Crystal record: BaGa2Au3 (P-3m1)

BaGa2Au3 was built from BaSn5 (P6/mmm) by replacing Sn by Ga, then replacing 60% of the Ga by Au in an ordered pattern.

r2SCAN: meta-GGA DFT (VASP), gave the structure
PET-OMAD-S: machine-learned potential, relaxed for itself

Computing times, on virtual CPUs of a shared server
Method | k-points | One run
r2SCAN (VASP) | 10×10×5 | not given
r2SCAN (GPAW) | 10×10×5 | 2.3 min on 6 CPUs
r2SCAN+D3(BJ) (GPAW) | 10×10×5 | 9.5 min on 2 CPUs
PET-OMAD-S | n/a | under 1 s on 1 CPU
One run is the wall time to compute the 6-atom cell from scratch, at fixed geometry with those k-points, plus any analysis of its bands, orbitals and charges, which differs between methods.

The density of states is a broadened average over interpolated bands, and can be 20% or more from the value at the Fermi level itself.

The crystal is trigonal, P-3m1 (No. 164), with a = 4.490 Å, c = 7.709 Å. Its sites are Au 2d (1/3, 2/3, 0.193), 1a (0, 0, 0); Ga 2d (2/3, 1/3, 0.174); Ba 1b (0, 0, 1/2).

Property | Method and value
Formation energy (eV/atom) | r2SCAN gives −0.510, PET-OMAD-S gives −0.470
Volume per atom (Å³) | r2SCAN gives 22.43, PET-OMAD-S gives 21.71
Bulk modulus (GPa) | PET-OMAD-S gives 69
Density of states within 0.4 eV of E_F (states/eV per atom) | r2SCAN gives 0.38

It has no band gap in r2SCAN, and the states at the Fermi level are mainly Au d, Ga p and Au p.

At 0 K, PET-OMAD-S finds no imaginary vibration in a supercell of 24 atoms.